Orthorhombic Nb2Co3Ni3 from first principles

Nb2Co3Ni3 was built from NbAl3 (I4/mmm) by replacing Al by Co, then replacing 50% of the Co by Ni in an ordered pattern.

r2SCAN: meta-GGA DFT (our DFT code), gave the structure
HSE06: hybrid DFT (our DFT code), relaxed for itself
PBEsol: plane-wave DFT (our DFT code), relaxed for itself

Computing times, on virtual CPUs of a shared AMD EPYC server
Method | k-points | One run
r2SCAN (our DFT code) | 9×9×7 | 3.8 min on 2 CPUs
PBEsol (our DFT code) | 9×9×7 | 2.4 min on 1 CPU
r2SCAN+rVV10 (our DFT code) | 9×9×7 | 2.3 min on 4 CPUs
MS0 (VASP) | 9×9×7 | not given
HSE06 (our DFT code) | 7×7×6 | 2.5 min on 8 CPUs
PBEsol+DMFT (w2dynamics) | 8×8×6 | not given
One run is the wall time to compute the 8-atom cell from scratch, at fixed geometry with those k-points, plus any analysis of its bands, orbitals and charges, which differs between methods. DMFT's k-points and times are for primitive cells, which can have fewer atoms, and one run covers its bands and all the iterations of its loop.

r2SCAN tends to overstate a metal's moments. HSE06 tends to make a metal's bands too wide and its moments too large, so a GGA is often nearer to measurement. Bulk Nb2Co3Ni3 was computed with parallel spins. At its relaxed geometry under PBEsol, the lower of two antiparallel starts ends within 15 meV per magnetic atom, so the true order is left open. That test may not hold for r2SCAN, which finds much larger moments.

data_Nb2Co3Ni3
_symmetry_space_group_name_H-M 'C222'
_symmetry_Int_Tables_number 21
_cell_length_a 5.169
_cell_length_b 7.29
_cell_length_c 5.169
_cell_angle_alpha 90
_cell_angle_beta 90
_cell_angle_gamma 90
loop_
_atom_site_label
_atom_site_fract_x
_atom_site_fract_y
_atom_site_fract_z
Ni1 0 0.5 0
Co1 0 0 0.5
Ni2 0.25 0.75 0.2488
Co2 0.25 0.25 0.2537
Nb1 0 0 0
Nb2 0 0.5 0.5

At 0 K, r2SCAN finds no imaginary vibration at the zone centre, though HSE06 finds it unstable against strain.

Property | Method and value
Formation energy (eV/atom) | r2SCAN gives −0.133, HSE06 gives −0.162, PBEsol gives −0.207
Spin moment per atom (μB) | r2SCAN gives 0.35, HSE06 gives 0.39, PBEsol gives 0.24
Volume per atom (Å³) | r2SCAN gives 12.17, HSE06 gives 12.55, PBEsol gives 11.83
Bulk modulus (GPa) | PBEsol gives 237

It has no band gap in r2SCAN, and the states at the Fermi level are mainly Co d and Ni d. It has none in HSE06 either. Dynamical mean-field theory (PBEsol+DMFT in w2dynamics; U = 7.3 eV and J = 0.88 eV on Co d; U = 3 eV and J = 0.48 eV on Nb d; U = 8.5 eV and J = 0.93 eV on Ni d) describes the paramagnet at 600 K. Such results depend on U and J. The paramagnet is a Fermi liquid. It has a mass enhancement of 1.7 and no large unscreened d moment.